Relaxed structures: AlVSe4

Biaxial strain was applied to a sheet of AlVSe4 in its plane. Positive strain is tensile. Only the atoms relaxed in the strained cells.

A sheet of AlVSe4, -0.75% biaxial strain in its plane, relaxed in PBEsol (ABINIT):
6
Lattice="-6.0636 0 0 0 -3.311 0 0 0 16.2155" pbc="T T F"
Se -0.93 -1.656 6.572
Se -4.058 0 6.588
Al -2.972 -1.656 8.108
V -6.003 0 8.108
Se -5.014 -1.656 9.644
Se -1.885 0 9.627

A sheet of AlVSe4, +0.75% biaxial strain in its plane, relaxed in PBEsol (ABINIT):
6
Lattice="-6.1552 0 0 0 -3.3611 0 0 0 16.2155" pbc="T T F"
Se -0.937 -1.681 6.59
Se -4.121 0 6.613
Al -3.017 -1.681 8.108
V -6.094 0 8.108
Se -5.096 -1.681 9.626
Se -1.912 0 9.603

A sheet of AlVSe4, +1.5% biaxial strain in its plane, relaxed in PBEsol (ABINIT):
6
Lattice="-6.2011 0 0 0 -3.3861 0 0 0 16.2155" pbc="T T F"
Se -0.939 -1.693 6.599
Se -4.152 0 6.625
Al -3.039 -1.693 8.108
V -6.14 0 8.108
Se -5.139 -1.693 9.617
Se -1.926 0 9.59
